Relaxed structures: Al

Biaxial strain was applied to pure Al in the (111) plane. Positive strain is tensile. The atoms and the rest of the lattice relaxed, so that the only stress is the imposed one.

Al (Fm-3m), -0.8% biaxial strain in the (111) plane, relaxed in PBEsol (our DFT code):
{"group": "R-3m", "cell": {"a": 2.816, "c": 7.008}, "sites": [["Al", "3a", 0, 0, 0]]}

Al (Fm-3m), -0.8% biaxial strain in the (111) plane, relaxed in AM05 (Quantum ESPRESSO):
{"group": "R-3m", "cell": {"a": 2.81, "c": 6.989}, "sites": [["Al", "3a", 0, 0, 0]]}

Al (Fm-3m), -0.8% biaxial strain in the (111) plane, relaxed in r2SCAN (our DFT code):
{"group": "R-3m", "cell": {"a": 2.802, "c": 6.965}, "sites": [["Al", "3a", 0, 0, 0]]}

Al (Fm-3m), -0.8% biaxial strain in the (111) plane, relaxed in LDA (SIESTA):
{"group": "R-3m", "cell": {"a": 2.792, "c": 6.938}, "sites": [["Al", "3a", 0, 0, 0]]}

Al (Fm-3m), +0.8% biaxial strain in the (111) plane, relaxed in PBEsol (our DFT code):
{"group": "R-3m", "cell": {"a": 2.861, "c": 6.908}, "sites": [["Al", "3a", 0, 0, 0]]}

Al (Fm-3m), +0.8% biaxial strain in the (111) plane, relaxed in AM05 (Quantum ESPRESSO):
{"group": "R-3m", "cell": {"a": 2.855, "c": 6.897}, "sites": [["Al", "3a", 0, 0, 0]]}

Al (Fm-3m), +0.8% biaxial strain in the (111) plane, relaxed in r2SCAN (our DFT code):
{"group": "R-3m", "cell": {"a": 2.847, "c": 6.879}, "sites": [["Al", "3a", 0, 0, 0]]}

Al (Fm-3m), +0.8% biaxial strain in the (111) plane, relaxed in LDA (SIESTA):
{"group": "R-3m", "cell": {"a": 2.837, "c": 6.852}, "sites": [["Al", "3a", 0, 0, 0]]}

Al (Fm-3m), +1.6% biaxial strain in the (111) plane, relaxed in PBEsol (our DFT code):
{"group": "R-3m", "cell": {"a": 2.884, "c": 6.869}, "sites": [["Al", "3a", 0, 0, 0]]}

Al (Fm-3m), +1.6% biaxial strain in the (111) plane, relaxed in AM05 (Quantum ESPRESSO):
{"group": "R-3m", "cell": {"a": 2.878, "c": 6.86}, "sites": [["Al", "3a", 0, 0, 0]]}

Al (Fm-3m), +1.6% biaxial strain in the (111) plane, relaxed in r2SCAN (our DFT code):
{"group": "R-3m", "cell": {"a": 2.869, "c": 6.84}, "sites": [["Al", "3a", 0, 0, 0]]}

Al (Fm-3m), +1.6% biaxial strain in the (111) plane, relaxed in LDA (SIESTA):
{"group": "R-3m", "cell": {"a": 2.859, "c": 6.813}, "sites": [["Al", "3a", 0, 0, 0]]}

Al (Fm-3m), +1.6% biaxial strain in the (111) plane, other dimensions held, relaxed in PBEsol (our DFT code):
{"group": "R-3m", "cell": {"a": 2.884, "c": 6.953}, "sites": [["Al", "3a", 0, 0, 0]]}

Al (Fm-3m), +1.6% biaxial strain in the (111) plane, other dimensions held, relaxed in AM05 (Quantum ESPRESSO):
{"group": "R-3m", "cell": {"a": 2.878, "c": 6.938}, "sites": [["Al", "3a", 0, 0, 0]]}

Al (Fm-3m), +1.6% biaxial strain in the (111) plane, other dimensions held, relaxed in r2SCAN (our DFT code):
{"group": "R-3m", "cell": {"a": 2.869, "c": 6.918}, "sites": [["Al", "3a", 0, 0, 0]]}

Al (Fm-3m), +1.6% biaxial strain in the (111) plane, other dimensions held, relaxed in LDA (SIESTA):
{"group": "R-3m", "cell": {"a": 2.859, "c": 6.893}, "sites": [["Al", "3a", 0, 0, 0]]}
